Relaxed structures: NbWSe3Te

In NbWSe3Te, every W atom was replaced by Mo, Sn or Re. Each began in the structure of NbWSe3Te, and the atoms and the lattice relaxed within its symmetry.

NbMoSe3Te (P3m1), relaxed in rVV10 (VASP):
{"group": "P3m1", "cell": {"a": 3.488, "c": 13.378}, "sites": [["Mo", "1b", "1/3", "2/3", 0.7437], ["Nb", "1a", 0, 0, 0.2641], ["Se", "1a", 0, 0, 0.6205], ["Se", "1a", 0, 0, 0.8671], ["Se", "1b", "1/3", "2/3", 0.3887], ["Te", "1b", "1/3", "2/3", 0.1159]]}
